Relaxed structures: Sr2Pt4Ga3Sb

One point defect at a time was put into Sr2Pt4Ga3Sb: Sb-on-Ga antisite (4-fold site); Sb-on-Ga antisite (5-fold site); Pt vacancy (site 1 of 3). The perfect cell has 30 atoms. Its lattice was held, and the atoms relaxed.

Sr2Pt4Ga3Sb (P-4m2), relaxed in r2SCAN:
{"group": "P-4m2", "cell": {"a": 4.515, "c": 10.107}, "sites": [["Ga", "1c", 0.5, 0.5, 0.5], ["Ga", "2g", 0, 0.5, 0.1176], ["Pt", "1a", 0, 0, 0], ["Pt", "1b", 0.5, 0.5, 0], ["Pt", "2g", 0, 0.5, 0.3661], ["Sb", "1d", 0, 0, 0.5], ["Sr", "2g", 0, 0.5, 0.7593]]}

Sr2Pt4Ga3Sb (P-4m2), relaxed in PBEsol:
{"group": "P-4m2", "cell": {"a": 4.48, "c": 10.082}, "sites": [["Ga", "1c", 0.5, 0.5, 0.5], ["Ga", "2g", 0, 0.5, 0.1184], ["Pt", "1a", 0, 0, 0], ["Pt", "1b", 0.5, 0.5, 0], ["Pt", "2g", 0, 0.5, 0.3654], ["Sb", "1d", 0, 0, 0.5], ["Sr", "2g", 0, 0.5, 0.7594]]}

A neutral Sb-on-Ga antisite (4-fold site) in Sr2Pt4Ga3Sb (P-4m2), 30-atom cell, relaxed in r2SCAN:
{"group": "C222", "cell": {"a": 6.385, "b": 19.156, "c": 10.107}, "sites": [["Ga", "4h", 0, 0.1683, 0.5], ["Ga", "4k", 0.25, 0.25, 0.1148], ["Ga", "8l", 0.2487, 0.0835, 0.8833], ["Pt", "2a", 0, 0, 0], ["Pt", "2b", 0, 0.5, 0], ["Pt", "4g", 0, 0.1669, 0], ["Pt", "4g", 0, 0.3339, 0], ["Pt", "4k", 0.25, 0.25, 0.3611], ["Pt", "8l", 0.2413, 0.0876, 0.6358], ["Sb", "2c", 0, 0.5, 0.5], ["Sb", "2d", 0, 0, 0.5], ["Sb", "4h", 0, 0.33, 0.5], ["Sr", "4k", 0.25, 0.25, 0.7611], ["Sr", "8l", 0.2487, 0.0844, 0.239]]}

A neutral Sb-on-Ga antisite (4-fold site) in Sr2Pt4Ga3Sb (P-4m2), 30-atom cell, relaxed in PBEsol:
{"group": "C222", "cell": {"a": 6.336, "b": 19.009, "c": 10.082}, "sites": [["Ga", "4h", 0, 0.1685, 0.5], ["Ga", "4k", 0.25, 0.25, 0.1153], ["Ga", "8l", 0.2492, 0.0834, 0.8825], ["Pt", "2a", 0, 0, 0], ["Pt", "2b", 0, 0.5, 0], ["Pt", "4g", 0, 0.1666, 0], ["Pt", "4g", 0, 0.3338, 0], ["Pt", "4k", 0.25, 0.25, 0.3605], ["Pt", "8l", 0.2415, 0.0875, 0.6367], ["Sb", "2c", 0, 0.5, 0.5], ["Sb", "2d", 0, 0, 0.5], ["Sb", "4h", 0, 0.3301, 0.5], ["Sr", "4k", 0.25, 0.25, 0.7612], ["Sr", "8l", 0.2484, 0.0844, 0.2389]]}

A neutral Sb-on-Ga antisite (5-fold site) in Sr2Pt4Ga3Sb (P-4m2), 30-atom cell, relaxed in r2SCAN:
30
Lattice="4.5152 4.5152 0 -9.0303 4.5152 0 0 0 10.1074" pbc="T T T"
Pt -2.467 2.329 0.032
Pt -0.072 4.723 0.029
Pt -6.564 6.702 0.032
Pt -2.258 6.773 0.002
Pt -4.443 8.823 0.029
Ga 2.258 4.515 1.122
Ga -6.739 4.48 1.232
Ga -2.292 4.551 1.232
Sr 0 2.258 2.434
Sr -4.521 2.261 2.5
Sr -4.51 6.77 2.5
Pt 2.258 4.515 3.639
Pt -6.786 4.527 3.726
Pt -2.244 4.503 3.726
Sb -0.028 0.028 5.045
Ga -2.242 2.233 5.04
Ga 2.242 2.282 5.04
Sb -4.515 4.515 5.045
Sb 0.028 4.487 5.045
Ga -2.258 6.773 5.044
Pt -4.517 6.785 6.343
Pt 0.002 6.76 6.343
Pt 0 2.258 6.423
Sr -6.779 4.527 7.638
Sr -2.251 4.503 7.638
Sr 2.258 4.515 7.703
Ga -4.601 2.339 8.815
Ga -4.43 6.691 8.815
Sb 0 2.258 9.077
Pt -4.515 4.515 10.106

A neutral Sb-on-Ga antisite (5-fold site) in Sr2Pt4Ga3Sb (P-4m2), 30-atom cell, relaxed in PBEsol:
30
Lattice="4.4804 4.4804 0 -8.9609 4.4804 0 0 0 10.0821" pbc="T T T"
Pt -2.451 2.318 0.031
Pt -4.48 4.48 0.001
Pt -0.078 4.689 0.03
Pt -6.51 6.643 0.031
Pt -2.24 6.721 0.004
Pt -4.402 8.752 0.03
Ga 2.24 4.48 1.116
Ga -6.683 4.442 1.247
Ga -2.277 4.519 1.247
Sr 0 2.24 2.42
Sr -4.485 2.242 2.497
Sr -4.476 6.719 2.497
Pt 2.24 4.48 3.616
Pt -6.737 4.494 3.719
Pt -2.224 4.467 3.719
Sb -0.033 0.033 5.031
Ga -2.222 2.214 5.028
Ga 2.222 2.266 5.028
Sb 0.033 4.448 5.031
Sb -4.48 4.48 5.031
Ga -2.24 6.721 5.031
Pt -4.486 6.736 6.326
Pt 0.005 6.706 6.326
Pt 0 2.24 6.422
Sr -6.728 4.492 7.617
Sr -2.233 4.469 7.617
Sr 2.24 4.48 7.689
Ga -4.569 2.325 8.776
Ga -4.392 6.636 8.776
Sb 0 2.24 9.051

A neutral Pt vacancy (site 1 of 3) in Sr2Pt4Ga3Sb (P-4m2), 30-atom cell, relaxed in r2SCAN:
{"group": "C222", "cell": {"a": 6.385, "b": 19.156, "c": 10.107}, "sites": [["Ga", "2c", 0, 0.5, 0.5], ["Ga", "4h", 0, 0.1648, 0.5], ["Ga", "4k", 0.25, 0.25, 0.1235], ["Ga", "8l", 0.2439, 0.0834, 0.8914], ["Pt", "2b", 0, 0.5, 0], ["Pt", "4g", 0, 0.1703, 0], ["Pt", "4g", 0, 0.3313, 0], ["Pt", "4k", 0.25, 0.25, 0.3723], ["Pt", "8l", 0.2473, 0.0821, 0.641], ["Sb", "2d", 0, 0, 0.5], ["Sb", "4h", 0, 0.3369, 0.5], ["Sr", "4k", 0.25, 0.25, 0.7563], ["Sr", "8l", 0.2497, 0.4174, 0.2365]]}

A neutral Pt vacancy (site 1 of 3) in Sr2Pt4Ga3Sb (P-4m2), 30-atom cell, relaxed in PBEsol:
{"group": "C222", "cell": {"a": 6.336, "b": 19.009, "c": 10.082}, "sites": [["Ga", "2c", 0, 0.5, 0.5], ["Ga", "4h", 0, 0.1646, 0.5], ["Ga", "4k", 0.25, 0.25, 0.1249], ["Ga", "8l", 0.2393, 0.0825, 0.8922], ["Pt", "2b", 0, 0.5, 0], ["Pt", "4g", 0, 0.1716, 0], ["Pt", "4g", 0, 0.3323, 0], ["Pt", "4k", 0.25, 0.25, 0.3721], ["Pt", "8l", 0.247, 0.082, 0.6424], ["Sb", "2d", 0, 0, 0.5], ["Sb", "4h", 0, 0.3371, 0.5], ["Sr", "4k", 0.25, 0.25, 0.7568], ["Sr", "8l", 0.2477, 0.4172, 0.2367]]}
